Relaxed structures: La8AgGa2

One point defect at a time was put into La8AgGa2: Ga vacancy; La vacancy (8-fold site); Ga interstitial. The perfect cell has 33 atoms. Its lattice was held, and the atoms relaxed.

La8AgGa2 (P-1), relaxed in PBEsol:
{"group": "P-1", "cell": {"a": 5.11, "b": 6.995, "c": 9.723, "alpha": 104.96, "beta": 105.24, "gamma": 90.0}, "sites": [["Ag", "1a", 0, 0, 0], ["Ga", "2i", 0.3195, 0.282, 0.6396], ["La", "2i", 0.092, 0.4637, 0.1838], ["La", "2i", 0.164, 0.9681, 0.3268], ["La", "2i", 0.2931, 0.7042, 0.5875], ["La", "2i", 0.4839, 0.2323, 0.9679]]}

La8AgGa2 (P-1), relaxed in r2SCAN:
{"group": "P-1", "cell": {"a": 5.23, "b": 7.015, "c": 10.069, "alpha": 104.09, "beta": 105.05, "gamma": 90.0}, "sites": [["Ag", "1a", 0, 0, 0], ["Ga", "2i", 0.3179, 0.2697, 0.6367], ["La", "2i", 0.0924, 0.4654, 0.1839], ["La", "2i", 0.1632, 0.9719, 0.3247], ["La", "2i", 0.2917, 0.6993, 0.5849], ["La", "2i", 0.4804, 0.2232, 0.9612]]}

A neutral Ga vacancy in La8AgGa2 (P-1), 33-atom cell, relaxed in PBEsol:
32
Lattice="2.0111 5.11 -6.6998 -9.379 -2.555 -0.1946 -2.0111 10.2201 6.6998" pbc="T T T"
Ag -7.023 2.617 -6.809
La -4.263 5.511 -5.115
La 1.357 7.644 -4.86
La -6.499 2.378 -3.734
La -6.671 7.819 -3.67
La -0.736 5.298 -3.064
La -3.132 2.593 -3.011
La -0.825 10.199 -3.045
Ga -5.483 5.107 -2.34
Ga -5.313 -0.026 -1.979
La -3.314 7.633 -1.964
La -8.543 -0.031 -1.892
Ga -5.484 10.199 -1.733
La -8.62 10.24 -1.594
La -8.61 5.155 -1.454
La -6.037 2.701 -0.455
La -6.283 7.399 -0.347
La -2.921 0.435 -0.066
Ag -9.129 2.372 -0.093
La -3.041 4.86 -0.123
La -5.835 12.886 0.013
Ag -9.445 7.837 0.058
La -3.186 10.185 0.327
La -0.877 7.54 1.535
La -1.587 13.002 1.477
Ga -3.985 7.464 1.68
La -6.473 9.867 1.722
Ga -3.928 2.653 1.931
La -6.166 5.049 2.121
La -8.696 7.603 3.049
La -2.795 10.048 3.533
La -5.294 7.608 4.521

A neutral Ga vacancy in La8AgGa2 (P-1), 33-atom cell, relaxed in r2SCAN:
32
Lattice="1.9926 5.23 -6.7265 -9.7181 -2.615 -0.323 -1.9926 10.4601 6.7265" pbc="T T T"
Ag -7.579 2.693 -6.873
La -4.351 5.598 -5.05
La 1.42 7.867 -4.874
La -6.661 2.442 -3.811
La -3.094 2.578 -3.229
La -0.693 5.537 -3.149
La -0.844 10.402 -3.127
Ga -5.722 5.238 -2.33
La -8.877 -0.061 -2.04
Ga -5.585 -0.016 -1.987
La -3.382 7.869 -1.974
Ga -5.714 10.417 -1.773
La -8.835 10.496 -1.628
La -8.822 5.268 -1.486
La -6.449 2.719 -0.438
La -6.595 7.585 -0.397
Ag -9.69 2.43 -0.288
La -3.22 4.919 -0.282
La -3.117 0.488 -0.158
La -6.312 13.179 -0.221
Ag -0.306 10.607 0.104
La -3.428 10.459 0.338
Ga -4.069 7.609 1.519
La -0.922 7.713 1.481
La -1.603 13.338 1.461
Ga -4.055 2.746 1.818
La -6.56 10.064 1.829
La -6.266 5.222 2.202
La -8.961 7.773 2.814
La -8.918 2.763 2.887
La -2.727 10.232 3.536
La -5.216 7.796 4.44

A neutral La vacancy (8-fold site) in La8AgGa2 (P-1), 33-atom cell, relaxed in PBEsol:
32
Lattice="2.0111 5.11 -6.6998 -9.379 -2.555 -0.1946 -2.0111 10.2201 6.6998" pbc="T T T"
Ag -6.952 2.554 -5.743
La -4.285 5.227 -5.197
La -6.627 7.667 -3.762
La -0.896 5.135 -3.284
La -6.656 2.531 -2.434
La -3.252 7.775 -2.36
Ga -5.307 5.33 -2.05
La -3.44 2.552 -1.932
Ga -5.505 -0.272 -1.8
La -8.661 5.161 -1.67
La -8.814 -0.373 -1.514
La -8.711 10.574 -1.513
La -6.212 7.95 -0.375
Ag -9.336 7.777 -0.256
La -6.155 12.464 -0.303
Ag -8.863 2.474 -0.15
La -2.866 -0.19 -0.019
La -2.834 5.121 -0.015
La -3.1 10.332 -0.022
La -6.149 4.722 1.136
Ga -4.046 2.438 1.378
Ga -3.82 7.632 1.461
La -0.966 2.627 1.686
La -0.731 7.71 1.663
La -0.921 12.691 1.839
Ga -4.026 12.827 1.861
La -6.409 10.558 2.101
La -8.545 7.669 2.861
La -2.86 5.21 3.474
La -2.862 10.15 3.452
La -5.363 7.6 4.098
Ga -7.386 5.112 4.23
